Relaxed structures: Li2GeSe3

In Li2GeSe3, every Ge atom was replaced by Si, Sn or Pb. Each began in the structure of Li2GeSe3, and the atoms and the lattice relaxed within its symmetry.

Li2GeSe3 (Imm2), relaxed in SG4 (VASP):
{"group": "Imm2", "cell": {"a": 3.89, "b": 12.003, "c": 5.946}, "sites": [["Ge", "2a", 0, 0, 0.0403], ["Li", "4d", 0, 0.335, 0.9999], ["Se", "2b", 0, 0.5, 0.2817], ["Se", "4d", 0, 0.1637, 0.243]]}

Li2GeSe3 (Imm2), relaxed in LAK (VASP):
{"group": "Imm2", "cell": {"a": 3.975, "b": 12.232, "c": 5.984}, "sites": [["Ge", "2a", 0, 0, 0.0387], ["Li", "4d", 0, 0.3329, 0.9999], ["Se", "2b", 0, 0.5, 0.2811], ["Se", "4d", 0, 0.1618, 0.244]]}

Li2GeSe3 (Imm2), relaxed in B3LYP (our DFT code):
{"group": "Imm2", "cell": {"a": 3.986, "b": 12.284, "c": 6.026}, "sites": [["Ge", "2a", 0, 0, 0.0404], ["Li", "4d", 0, 0.3326, 0.9982], ["Se", "2b", 0, 0.5, 0.2841], ["Se", "4d", 0, 0.1615, 0.2434]]}

Li2SiSe3 (Imm2), relaxed in LDA (GPAW):
{"group": "Imm2", "cell": {"a": 3.764, "b": 11.754, "c": 5.851}, "sites": [["Li", "4d", 0, 0.3358, 0.0027], ["Se", "2b", 0, 0.5, 0.288], ["Se", "4d", 0, 0.1603, 0.2372], ["Si", "2a", 0, 0, 0.0398]]}

Li2SiSe3 (Imm2), relaxed in SG4 (VASP):
{"group": "Imm2", "cell": {"a": 3.781, "b": 11.871, "c": 5.956}, "sites": [["Li", "4d", 0, 0.3365, 0.0018], ["Se", "2b", 0, 0.5, 0.2928], ["Se", "4d", 0, 0.1596, 0.2349], ["Si", "2a", 0, 0, 0.0414]]}

Li2SiSe3 (Imm2), relaxed in LAK (VASP):
{"group": "Imm2", "cell": {"a": 3.854, "b": 12.058, "c": 5.98}, "sites": [["Li", "4d", 0, 0.3343, 0.9981], ["Se", "2b", 0, 0.5, 0.7068], ["Se", "4d", 0, 0.1572, 0.7647], ["Si", "2a", 0, 0, 0.9599]]}

Li2SiSe3 (Imm2), relaxed in B3LYP (our DFT code):
{"group": "Imm2", "cell": {"a": 3.874, "b": 12.121, "c": 6.016}, "sites": [["Li", "4d", 0, 0.3338, 0.9998], ["Se", "2b", 0, 0.5, 0.2952], ["Se", "4d", 0, 0.1571, 0.2356], ["Si", "2a", 0, 0, 0.0416]]}

Li2SnSe3 (Imm2), relaxed in PBEsol (our DFT code):
{"group": "Imm2", "cell": {"a": 4.103, "b": 12.419, "c": 5.901}, "sites": [["Li", "4d", 0, 0.3296, 0.9984], ["Se", "2b", 0, 0.5, 0.2556], ["Se", "4d", 0, 0.1695, 0.26], ["Sn", "2a", 0, 0, 0.0352]]}

Li2SnSe3 (Imm2), relaxed in r2SCAN (our DFT code):
{"group": "Imm2", "cell": {"a": 4.116, "b": 12.515, "c": 5.968}, "sites": [["Li", "4d", 0, 0.3294, 0.9984], ["Se", "2b", 0, 0.5, 0.2601], ["Se", "4d", 0, 0.1681, 0.2574], ["Sn", "2a", 0, 0, 0.0359]]}

Li2SnSe3 (Imm2), relaxed in LDA (GPAW):
{"group": "Imm2", "cell": {"a": 4.062, "b": 12.27, "c": 5.797}, "sites": [["Li", "4d", 0, 0.3295, 0.9992], ["Se", "2b", 0, 0.5, 0.2517], ["Se", "4d", 0, 0.17, 0.2618], ["Sn", "2a", 0, 0, 0.034]]}

Li2SnSe3 (Imm2), relaxed in SG4 (VASP):
{"group": "Imm2", "cell": {"a": 4.092, "b": 12.416, "c": 5.92}, "sites": [["Li", "4d", 0, 0.33, 0.9982], ["Se", "2b", 0, 0.5, 0.2569], ["Se", "4d", 0, 0.1697, 0.2591], ["Sn", "2a", 0, 0, 0.0362]]}

Li2SnSe3 (Imm2), relaxed in LAK (VASP):
{"group": "Imm2", "cell": {"a": 4.163, "b": 12.619, "c": 6.001}, "sites": [["Li", "4d", 0, 0.3288, 0.9983], ["Se", "2b", 0, 0.5, 0.2599], ["Se", "4d", 0, 0.1679, 0.258], ["Sn", "2a", 0, 0, 0.0352]]}

Li2SnSe3 (Imm2), relaxed in B3LYP (our DFT code):
{"group": "Imm2", "cell": {"a": 4.176, "b": 12.688, "c": 6.057}, "sites": [["Li", "4d", 0, 0.3284, 0.0035], ["Se", "2b", 0, 0.5, 0.7365], ["Se", "4d", 0, 0.1677, 0.7429], ["Sn", "2a", 0, 0, 0.9631]]}

Li2PbSe3 (Imm2), relaxed in PBEsol (our DFT code):
{"group": "Imm2", "cell": {"a": 4.248, "b": 12.598, "c": 5.795}, "sites": [["Li", "4d", 0, 0.328, 0.0033], ["Pb", "2a", 0, 0, 0.9678], ["Se", "2b", 0, 0.5, 0.7615], ["Se", "4d", 0, 0.1735, 0.7283]]}

Li2PbSe3 (Imm2), relaxed in r2SCAN (our DFT code):
{"group": "Imm2", "cell": {"a": 4.248, "b": 12.689, "c": 5.909}, "sites": [["Li", "4d", 0, 0.3284, 0.0029], ["Pb", "2a", 0, 0, 0.9658], ["Se", "2b", 0, 0.5, 0.7554], ["Se", "4d", 0, 0.1726, 0.7327]]}

Li2PbSe3 (Imm2), relaxed in LDA (GPAW):
{"group": "Imm2", "cell": {"a": 4.207, "b": 12.447, "c": 5.683}, "sites": [["Li", "4d", 0, 0.3276, 0.9973], ["Pb", "2a", 0, 0, 0.0307], ["Se", "2b", 0, 0.5, 0.2345], ["Se", "4d", 0, 0.1737, 0.2739]]}

Li2PbSe3 (Imm2), relaxed in SG4 (VASP):
{"group": "Imm2", "cell": {"a": 4.242, "b": 12.6, "c": 5.803}, "sites": [["Li", "4d", 0, 0.3282, 0.9965], ["Pb", "2a", 0, 0, 0.033], ["Se", "2b", 0, 0.5, 0.2396], ["Se", "4d", 0, 0.1736, 0.271]]}

Li2PbSe3 (Imm2), relaxed in LAK (VASP):
{"group": "Imm2", "cell": {"a": 4.306, "b": 12.812, "c": 5.958}, "sites": [["Li", "4d", 0, 0.3283, 0.003], ["Pb", "2a", 0, 0, 0.9663], ["Se", "2b", 0, 0.5, 0.7572], ["Se", "4d", 0, 0.1734, 0.7315]]}

Li2PbSe3 (Imm2), relaxed in B3LYP (our DFT code):
{"group": "Imm2", "cell": {"a": 4.295, "b": 12.865, "c": 6.034}, "sites": [["Li", "4d", 0, 0.3281, 0.9962], ["Pb", "2a", 0, 0, 0.0357], ["Se", "2b", 0, 0.5, 0.2493], ["Se", "4d", 0, 0.1723, 0.2652]]}

Li2SiSe3 (Imm2), held on the lattice of Li2GeSe3, relaxed in HSE06 (our DFT code):
{"group": "Imm2", "cell": {"a": 3.908, "b": 12.12, "c": 5.978}, "sites": [["Li", "4d", 0, 0.3348, 0.9989], ["Se", "2b", 0, 0.5, 0.2987], ["Se", "4d", 0, 0.1566, 0.2347], ["Si", "2a", 0, 0, 0.0417]]}

Li2SiSe3 (Imm2), held on the lattice of Li2GeSe3, relaxed in PBEsol (our DFT code):
{"group": "Imm2", "cell": {"a": 3.902, "b": 12.012, "c": 5.925}, "sites": [["Li", "4d", 0, 0.3358, 0.9997], ["Se", "2b", 0, 0.5, 0.2947], ["Se", "4d", 0, 0.1583, 0.2362], ["Si", "2a", 0, 0, 0.0412]]}

Li2SiSe3 (Imm2), held on the lattice of Li2GeSe3, relaxed in r2SCAN (our DFT code):
{"group": "Imm2", "cell": {"a": 3.919, "b": 12.114, "c": 5.962}, "sites": [["Li", "4d", 0, 0.335, 0.0002], ["Se", "2b", 0, 0.5, 0.7035], ["Se", "4d", 0, 0.1566, 0.765], ["Si", "2a", 0, 0, 0.9585]]}

Li2SiSe3 (Imm2), held on the lattice of Li2GeSe3, relaxed in LDA (GPAW):
{"group": "Imm2", "cell": {"a": 3.865, "b": 11.881, "c": 5.834}, "sites": [["Li", "4d", 0, 0.3356, 0.9994], ["Se", "2b", 0, 0.5, 0.7093], ["Se", "4d", 0, 0.1592, 0.7622], ["Si", "2a", 0, 0, 0.96]]}

Li2SiSe3 (Imm2), held on the lattice of Li2GeSe3, relaxed in SG4 (VASP):
{"group": "Imm2", "cell": {"a": 3.89, "b": 12.001, "c": 5.946}, "sites": [["Li", "4d", 0, 0.3363, 0.9994], ["Se", "2b", 0, 0.5, 0.2963], ["Se", "4d", 0, 0.1585, 0.2354], ["Si", "2a", 0, 0, 0.0417]]}

Li2SiSe3 (Imm2), held on the lattice of Li2GeSe3, relaxed in LAK (VASP):
{"group": "Imm2", "cell": {"a": 3.975, "b": 12.233, "c": 5.984}, "sites": [["Li", "4d", 0, 0.3342, 0.0008], ["Se", "2b", 0, 0.5, 0.7029], ["Se", "4d", 0, 0.1559, 0.7645], ["Si", "2a", 0, 0, 0.9589]]}

Li2SiSe3 (Imm2), held on the lattice of Li2GeSe3, relaxed in B3LYP (our DFT code):
{"group": "Imm2", "cell": {"a": 3.986, "b": 12.286, "c": 6.025}, "sites": [["Li", "4d", 0, 0.3337, 0.9971], ["Se", "2b", 0, 0.5, 0.2991], ["Se", "4d", 0, 0.1558, 0.2357], ["Si", "2a", 0, 0, 0.0428]]}
